Relaxed structures: C12H32N2O9

In C12H32N2O9, every O atom was replaced by S, Se or Te. Each began in the structure of C12H32N2O9, and the atoms and the lattice relaxed within its symmetry.

C12H32N2O9 (C2), relaxed in rVV10 (our DFT code) (doubtful):
{"group": "C2", "cell": {"a": 10.128, "b": 7.316, "c": 11.737, "beta": 93.11}, "sites": [["C", "4c", 0.0794, 0.9291, 0.3353], ["C", "4c", 0.105, 0.4493, 0.8418], ["C", "4c", 0.1801, 0.3639, 0.4885], ["C", "4c", 0.1855, 0.3142, 0.6154], ["C", "4c", 0.2265, 0.9446, 0.3105], ["C", "4c", 0.248, 0.9249, 0.1816], ["H", "4c", 0.0184, 0.0205, 0.2799], ["H", "4c", 0.0368, 0.0688, 0.9451], ["H", "4c", 0.0427, 0.7886, 0.3229], ["H", "4c", 0.064, 0.9671, 0.4241], ["H", "4c", 0.0842, 0.3172, 0.6449], ["H", "4c", 0.1025, 0.7141, 0.1454], ["H", "4c", 0.1104, 0.3415, 0.1037], ["H", "4c", 0.1152, 0.2707, 0.4382], ["H", "4c", 0.1409, 0.503, 0.4751], ["H", "4c", 0.1552, 0.7847, 0.8154], ["H", "4c", 0.1906, 0.0298, 0.1343], ["H", "4c", 0.2125, 0.7506, 0.0453], ["H", "4c", 0.2206, 0.1725, 0.6275], ["H", "4c", 0.2222, 0.8586, 0.5479], ["H", "4c", 0.2415, 0.5855, 0.6696], ["H", "4c", 0.2417, 0.1364, 0.8352], ["N", "4c", 0.2015, 0.7452, 0.1328], ["O", "2a", 0, 0.9843, 0], ["O", "4c", 0.0389, 0.3075, 0.8645], ["O", "4c", 0.0586, 0.6107, 0.8328], ["O", "4c", 0.204, 0.3609, 0.0779], ["O", "4c", 0.2209, 0.889, 0.8114]]}

C12H32N2O9 (C2), relaxed in r2SCAN+D3(BJ) (our DFT code):
{"group": "C2", "cell": {"a": 10.022, "b": 7.25, "c": 11.888, "beta": 92.49}, "sites": [["C", "4c", 0.0776, 0.9283, 0.3305], ["C", "4c", 0.1062, 0.4505, 0.8454], ["C", "4c", 0.1836, 0.3613, 0.4981], ["C", "4c", 0.186, 0.3148, 0.623], ["C", "4c", 0.2253, 0.9455, 0.3056], ["C", "4c", 0.2465, 0.926, 0.1789], ["H", "4c", 0.0163, 0.0176, 0.2754], ["H", "4c", 0.0384, 0.0656, 0.947], ["H", "4c", 0.0422, 0.7867, 0.3196], ["H", "4c", 0.0609, 0.9681, 0.4172], ["H", "4c", 0.084, 0.3214, 0.6516], ["H", "4c", 0.1011, 0.7156, 0.1444], ["H", "4c", 0.1097, 0.344, 0.0994], ["H", "4c", 0.118, 0.2683, 0.4496], ["H", "4c", 0.1466, 0.5014, 0.4836], ["H", "4c", 0.1587, 0.784, 0.8203], ["H", "4c", 0.1889, 0.0315, 0.1334], ["H", "4c", 0.2119, 0.7511, 0.0464], ["H", "4c", 0.2177, 0.8522, 0.5369], ["H", "4c", 0.2193, 0.1723, 0.6365], ["H", "4c", 0.2431, 0.5869, 0.675], ["H", "4c", 0.2432, 0.1377, 0.8369], ["N", "4c", 0.2003, 0.7463, 0.1319], ["O", "2a", 0, 0.9814, 0], ["O", "4c", 0.0404, 0.3092, 0.8688], ["O", "4c", 0.0604, 0.6117, 0.8365], ["O", "4c", 0.204, 0.3644, 0.0758], ["O", "4c", 0.2243, 0.888, 0.8165]]}

C12H32N2O9 (C2), relaxed in HSE06+D3(BJ) (our DFT code):
{"group": "C2", "cell": {"a": 10.022, "b": 7.298, "c": 12.07, "beta": 92.01}, "sites": [["C", "4c", 0.0783, 0.9279, 0.331], ["C", "4c", 0.1041, 0.4509, 0.8418], ["C", "4c", 0.1848, 0.3587, 0.501], ["C", "4c", 0.1876, 0.3119, 0.6236], ["C", "4c", 0.2257, 0.9425, 0.3062], ["C", "4c", 0.2484, 0.9249, 0.1818], ["H", "4c", 0.0183, 0.0199, 0.2784], ["H", "4c", 0.0362, 0.0724, 0.9464], ["H", "4c", 0.0409, 0.7887, 0.3186], ["H", "4c", 0.0618, 0.9647, 0.417], ["H", "4c", 0.0855, 0.3156, 0.6522], ["H", "4c", 0.1037, 0.7172, 0.1467], ["H", "4c", 0.1131, 0.344, 0.1012], ["H", "4c", 0.1194, 0.2661, 0.4537], ["H", "4c", 0.1474, 0.4976, 0.4871], ["H", "4c", 0.1569, 0.7858, 0.8221], ["H", "4c", 0.1916, 0.0311, 0.1379], ["H", "4c", 0.213, 0.7579, 0.0489], ["H", "4c", 0.2167, 0.8503, 0.5344], ["H", "4c", 0.2223, 0.171, 0.6361], ["H", "4c", 0.2408, 0.1401, 0.8388], ["H", "4c", 0.2418, 0.5823, 0.6742], ["N", "4c", 0.2024, 0.7492, 0.1332], ["O", "2a", 0, 0.9896, 0], ["O", "4c", 0.0382, 0.312, 0.8655], ["O", "4c", 0.0592, 0.6105, 0.8321], ["O", "4c", 0.2063, 0.3623, 0.0764], ["O", "4c", 0.2204, 0.8909, 0.8218]]}

C12H32N2O9 (C2), relaxed in optB88-vdW (SIESTA):
{"group": "C2", "cell": {"a": 10.145, "b": 7.22, "c": 11.621, "beta": 93.1}, "sites": [["C", "4c", 0.0784, 0.9254, 0.3337], ["C", "4c", 0.1052, 0.449, 0.8466], ["C", "4c", 0.178, 0.3714, 0.4873], ["C", "4c", 0.182, 0.3193, 0.6164], ["C", "4c", 0.2259, 0.9474, 0.3079], ["C", "4c", 0.247, 0.924, 0.1768], ["H", "4c", 0.0138, 0.0146, 0.2751], ["H", "4c", 0.0375, 0.0658, 0.9444], ["H", "4c", 0.0448, 0.7776, 0.3236], ["H", "4c", 0.062, 0.9677, 0.4247], ["H", "4c", 0.079, 0.3281, 0.6469], ["H", "4c", 0.1001, 0.7112, 0.1384], ["H", "4c", 0.106, 0.3383, 0.1062], ["H", "4c", 0.112, 0.2758, 0.4346], ["H", "4c", 0.1383, 0.5158, 0.4743], ["H", "4c", 0.1527, 0.7811, 0.8196], ["H", "4c", 0.1889, 0.0317, 0.1269], ["H", "4c", 0.2136, 0.1708, 0.6287], ["H", "4c", 0.2167, 0.7443, 0.0397], ["H", "4c", 0.2219, 0.866, 0.5495], ["H", "4c", 0.2433, 0.1279, 0.8355], ["H", "4c", 0.2447, 0.5951, 0.6736], ["N", "4c", 0.2015, 0.7406, 0.1289], ["O", "2a", 0, 0.9788, 0], ["O", "4c", 0.037, 0.3032, 0.8649], ["O", "4c", 0.059, 0.6148, 0.8415], ["O", "4c", 0.2008, 0.3567, 0.0774], ["O", "4c", 0.2199, 0.8881, 0.8132]]}

C12H32N2S9 (C2), relaxed in r2SCAN+D3(BJ) (our DFT code):
{"group": "C2", "cell": {"a": 12.357, "b": 8.258, "c": 12.609, "beta": 100.26}, "sites": [["C", "4c", 0.0887, 0.4231, 0.8075], ["C", "4c", 0.1533, 0.3655, 0.4798], ["C", "4c", 0.1562, 0.958, 0.3346], ["C", "4c", 0.162, 0.3171, 0.5975], ["C", "4c", 0.2086, 0.421, 0.7918], ["C", "4c", 0.2224, 0.4452, 0.6737], ["H", "4c", 0.0478, 0.9876, 0.9466], ["H", "4c", 0.0796, 0.2991, 0.6155], ["H", "4c", 0.105, 0.3289, 0.0876], ["H", "4c", 0.108, 0.2764, 0.4256], ["H", "4c", 0.1109, 0.4813, 0.4637], ["H", "4c", 0.1135, 0.0463, 0.2778], ["H", "4c", 0.1141, 0.8414, 0.3208], ["H", "4c", 0.1451, 0.7779, 0.7661], ["H", "4c", 0.1474, 0.997, 0.4151], ["H", "4c", 0.1557, 0.7622, 0.1719], ["H", "4c", 0.1835, 0.5621, 0.6517], ["H", "4c", 0.2047, 0.2006, 0.6114], ["H", "4c", 0.223, 0.1668, 0.7977], ["H", "4c", 0.2339, 0.3774, 0.457], ["H", "4c", 0.24, 0.7553, 0.0844], ["H", "4c", 0.2478, 0.0184, 0.1595], ["N", "4c", 0.2369, 0.7669, 0.1649], ["S", "2a", 0, 0.8741, 0], ["S", "4c", 0.0216, 0.599, 0.7811], ["S", "4c", 0.0339, 0.2512, 0.8458], ["S", "4c", 0.2065, 0.3872, 0.0736], ["S", "4c", 0.2282, 0.8916, 0.7641]]}

C12H32N2S9 (C2), relaxed in HSE06+D3(BJ) (our DFT code):
{"group": "C2", "cell": {"a": 12.423, "b": 8.232, "c": 12.619, "beta": 100.45}, "sites": [["C", "4c", 0.0891, 0.4224, 0.807], ["C", "4c", 0.153, 0.3658, 0.4811], ["C", "4c", 0.1572, 0.9574, 0.333], ["C", "4c", 0.1622, 0.3171, 0.5984], ["C", "4c", 0.2084, 0.4206, 0.7923], ["C", "4c", 0.2224, 0.4444, 0.6749], ["H", "4c", 0.0462, 0.9852, 0.9456], ["H", "4c", 0.0803, 0.299, 0.6162], ["H", "4c", 0.1053, 0.3267, 0.0888], ["H", "4c", 0.1074, 0.2765, 0.4271], ["H", "4c", 0.1108, 0.482, 0.4649], ["H", "4c", 0.1147, 0.0466, 0.2765], ["H", "4c", 0.1149, 0.8408, 0.3187], ["H", "4c", 0.1457, 0.7821, 0.7657], ["H", "4c", 0.1484, 0.9958, 0.4135], ["H", "4c", 0.1565, 0.7638, 0.1692], ["H", "4c", 0.1838, 0.5618, 0.6529], ["H", "4c", 0.2042, 0.1999, 0.612], ["H", "4c", 0.2234, 0.1669, 0.8001], ["H", "4c", 0.2329, 0.3775, 0.4578], ["H", "4c", 0.241, 0.7578, 0.0827], ["H", "4c", 0.2492, 0.0192, 0.1593], ["N", "4c", 0.2374, 0.7681, 0.163], ["S", "2a", 0, 0.8716, 0], ["S", "4c", 0.0222, 0.5978, 0.7802], ["S", "4c", 0.0354, 0.2503, 0.8453], ["S", "4c", 0.2051, 0.3859, 0.0745], ["S", "4c", 0.2286, 0.8937, 0.7641]]}

C12H32N2S9 (C2), relaxed in optB88-vdW (SIESTA):
{"group": "C2", "cell": {"a": 12.278, "b": 8.026, "c": 12.565, "beta": 98.42}, "sites": [["C", "4c", 0.0939, 0.4234, 0.808], ["C", "4c", 0.1457, 0.9516, 0.3445], ["C", "4c", 0.1467, 0.38, 0.4758], ["C", "4c", 0.1655, 0.3169, 0.5931], ["C", "4c", 0.2167, 0.423, 0.7904], ["C", "4c", 0.231, 0.4465, 0.6695], ["H", "4c", 0.0528, 0.9797, 0.9471], ["H", "4c", 0.0838, 0.2905, 0.6199], ["H", "4c", 0.0954, 0.3219, 0.0844], ["H", "4c", 0.0975, 0.4989, 0.4686], ["H", "4c", 0.0977, 0.0405, 0.2865], ["H", "4c", 0.1014, 0.2871, 0.4191], ["H", "4c", 0.1065, 0.8248, 0.3338], ["H", "4c", 0.1362, 0.9935, 0.4279], ["H", "4c", 0.143, 0.7639, 0.1656], ["H", "4c", 0.1471, 0.7829, 0.7682], ["H", "4c", 0.1942, 0.5727, 0.6484], ["H", "4c", 0.2118, 0.195, 0.5979], ["H", "4c", 0.2268, 0.4061, 0.4458], ["H", "4c", 0.2372, 0.1559, 0.7935], ["H", "4c", 0.2397, 0.0278, 0.1611], ["H", "4c", 0.2398, 0.7484, 0.0841], ["N", "4c", 0.2285, 0.7642, 0.1651], ["S", "2a", 0, 0.8592, 0], ["S", "4c", 0.0233, 0.6049, 0.7806], ["S", "4c", 0.0381, 0.2416, 0.8469], ["S", "4c", 0.2007, 0.3814, 0.0666], ["S", "4c", 0.2411, 0.8883, 0.7655]]}

C12H32N2Se9 (C2), relaxed in r2SCAN+D3(BJ) (our DFT code):
{"group": "C2", "cell": {"a": 13.445, "b": 8.199, "c": 13.0, "beta": 103.66}, "sites": [["C", "4c", 0.0888, 0.4297, 0.7964], ["C", "4c", 0.145, 0.3245, 0.5952], ["C", "4c", 0.1559, 0.3432, 0.4819], ["C", "4c", 0.1784, 0.9478, 0.3331], ["C", "4c", 0.1986, 0.4322, 0.7858], ["C", "4c", 0.2089, 0.4493, 0.6703], ["H", "4c", 0.0446, 0.9791, 0.9434], ["H", "4c", 0.0649, 0.339, 0.5975], ["H", "4c", 0.087, 0.3175, 0.0911], ["H", "4c", 0.1025, 0.2645, 0.4278], ["H", "4c", 0.1331, 0.0285, 0.2731], ["H", "4c", 0.1404, 0.4684, 0.4537], ["H", "4c", 0.1462, 0.8248, 0.3221], ["H", "4c", 0.1479, 0.8001, 0.7523], ["H", "4c", 0.1665, 0.7969, 0.1541], ["H", "4c", 0.1668, 0.2002, 0.6227], ["H", "4c", 0.1693, 0.9908, 0.4095], ["H", "4c", 0.1778, 0.5703, 0.6463], ["H", "4c", 0.2326, 0.3111, 0.4744], ["H", "4c", 0.2328, 0.178, 0.7919], ["H", "4c", 0.2378, 0.5358, 0.8311], ["H", "4c", 0.242, 0.2626, 0.9086], ["N", "4c", 0.2442, 0.7834, 0.1647], ["Se", "2a", 0, 0.8527, 0], ["Se", "4c", 0.018, 0.6195, 0.7675], ["Se", "4c", 0.0354, 0.2377, 0.8314], ["Se", "4c", 0.1859, 0.3814, 0.0693], ["Se", "4c", 0.2425, 0.8984, 0.7473]]}

C12H32N2Se9 (C2), relaxed in HSE06+D3(BJ) (our DFT code):
{"group": "C2", "cell": {"a": 13.431, "b": 8.109, "c": 13.057, "beta": 103.76}, "sites": [["C", "4c", 0.0905, 0.4286, 0.7975], ["C", "4c", 0.147, 0.3215, 0.5982], ["C", "4c", 0.1522, 0.3447, 0.4843], ["C", "4c", 0.1781, 0.9517, 0.3321], ["C", "4c", 0.2002, 0.4326, 0.7867], ["C", "4c", 0.2097, 0.4493, 0.6719], ["H", "4c", 0.044, 0.9699, 0.9432], ["H", "4c", 0.0674, 0.3298, 0.6038], ["H", "4c", 0.0876, 0.3145, 0.0886], ["H", "4c", 0.1004, 0.2606, 0.4321], ["H", "4c", 0.1305, 0.4697, 0.4567], ["H", "4c", 0.1339, 0.0386, 0.2752], ["H", "4c", 0.143, 0.8296, 0.3177], ["H", "4c", 0.1493, 0.8066, 0.7493], ["H", "4c", 0.1641, 0.8017, 0.1481], ["H", "4c", 0.1704, 0.9904, 0.4096], ["H", "4c", 0.1728, 0.1969, 0.6239], ["H", "4c", 0.1769, 0.5704, 0.6475], ["H", "4c", 0.2288, 0.3211, 0.4732], ["H", "4c", 0.2382, 0.5388, 0.8311], ["H", "4c", 0.2388, 0.1788, 0.7921], ["H", "4c", 0.2404, 0.2601, 0.9074], ["N", "4c", 0.242, 0.785, 0.1633], ["Se", "2a", 0, 0.8424, 0], ["Se", "4c", 0.0179, 0.6174, 0.7661], ["Se", "4c", 0.04, 0.2358, 0.8366], ["Se", "4c", 0.1875, 0.3763, 0.0701], ["Se", "4c", 0.246, 0.8997, 0.7473]]}

C12H32N2Se9 (C2), relaxed in optB88-vdW (SIESTA):
{"group": "C2", "cell": {"a": 13.817, "b": 8.01, "c": 12.9, "beta": 105.2}, "sites": [["C", "4c", 0.0902, 0.4362, 0.7984], ["C", "4c", 0.1388, 0.3274, 0.5942], ["C", "4c", 0.1503, 0.3391, 0.4785], ["C", "4c", 0.1807, 0.9391, 0.3307], ["C", "4c", 0.1996, 0.4379, 0.7909], ["C", "4c", 0.2081, 0.4518, 0.672], ["H", "4c", 0.0437, 0.9781, 0.9421], ["H", "4c", 0.0592, 0.355, 0.594], ["H", "4c", 0.0777, 0.3091, 0.1003], ["H", "4c", 0.0937, 0.2591, 0.4217], ["H", "4c", 0.1312, 0.0197, 0.2672], ["H", "4c", 0.1391, 0.4708, 0.4472], ["H", "4c", 0.1457, 0.8195, 0.7512], ["H", "4c", 0.153, 0.8066, 0.3196], ["H", "4c", 0.1541, 0.1954, 0.6244], ["H", "4c", 0.165, 0.803, 0.1366], ["H", "4c", 0.1712, 0.9829, 0.41], ["H", "4c", 0.1808, 0.5815, 0.6466], ["H", "4c", 0.2263, 0.2966, 0.4734], ["H", "4c", 0.2378, 0.173, 0.7987], ["H", "4c", 0.2389, 0.5485, 0.8376], ["H", "4c", 0.2393, 0.2623, 0.9187], ["N", "4c", 0.2434, 0.7854, 0.1549], ["Se", "2a", 0, 0.845, 0], ["Se", "4c", 0.0188, 0.6325, 0.7671], ["Se", "4c", 0.0356, 0.2322, 0.8286], ["Se", "4c", 0.174, 0.3684, 0.0667], ["Se", "4c", 0.2432, 0.9075, 0.7423]]}
